Relaxed structures: KU2Te6

A uniaxial stress strained KU2Te6 along [001]. Positive strain is tensile. The atoms and the rest of the lattice relaxed, so that the only stress is the imposed one.

KU2Te6 (Immm), spin-polarized, relaxed in LDA (our DFT code):
{"group": "Immm", "cell": {"a": 4.12, "b": 6.011, "c": 22.579}, "sites": [["K", "2a", 0, 0, 0], ["Te", "4i", 0, 0, 0.2221], ["Te", "8l", 0, 0.2496, 0.3956], ["U", "4j", 0, 0.5, 0.1794]]}

KU2Te6 (Immm), +0.75% uniaxial strain along [001], spin-polarized, relaxed in PBEsol (our DFT code):
{"group": "Immm", "cell": {"a": 4.146, "b": 6.044, "c": 23.338}, "sites": [["K", "2a", 0, 0, 0], ["Te", "4i", 0, 0, 0.2228], ["Te", "8l", 0, 0.2494, 0.3929], ["U", "4j", 0, 0.5, 0.1809]]}

KU2Te6 (Immm), +0.75% uniaxial strain along [001], spin-polarized, relaxed in LDA (our DFT code):
{"group": "Immm", "cell": {"a": 4.11, "b": 6.008, "c": 22.747}, "sites": [["K", "2a", 0, 0, 0], ["Te", "4i", 0, 0, 0.2222], ["Te", "8l", 0, 0.2498, 0.3951], ["U", "4j", 0, 0.5, 0.1798]]}

KU2Te6 (Immm), +0.75% uniaxial strain along [001], spin-polarized, relaxed in r2SCAN (VASP):
{"group": "Immm", "cell": {"a": 4.357, "b": 6.078, "c": 23.936}, "sites": [["K", "2a", 0, 0, 0], ["Te", "4i", 0, 0, 0.2268], ["Te", "8l", 0, 0.2436, 0.3961], ["U", "4j", 0, 0.5, 0.1795]]}
